Relaxed structures: InGa3N4

In InGa3N4, every In atom was replaced by Sc or Y. Each began in the structure of InGa3N4, and the atoms and the lattice relaxed within its symmetry.

ScGa3N4 (P-6m2), unstable to distortion according to a learned potential, relaxed in PBE (VASP):
{"group": "P-6m2", "cell": {"a": 3.481, "c": 9.135}, "sites": [["Ga", "1b", 0, 0, 0.5], ["Ga", "2h", "1/3", "2/3", 0.2528], ["N", "1c", "1/3", "2/3", 0], ["N", "1d", "1/3", "2/3", 0.5], ["N", "2g", 0, 0, 0.2558], ["Sc", "1a", 0, 0, 0]]}

YGa3N4 (P-6m2), unstable to distortion according to a learned potential, relaxed in PBE (VASP):
{"group": "P-6m2", "cell": {"a": 3.676, "c": 8.946}, "sites": [["Ga", "1b", 0, 0, 0.5], ["Ga", "2h", "1/3", "2/3", 0.2648], ["N", "1c", "1/3", "2/3", 0], ["N", "1d", "1/3", "2/3", 0.5], ["N", "2g", 0, 0, 0.2698], ["Y", "1a", 0, 0, 0]]}
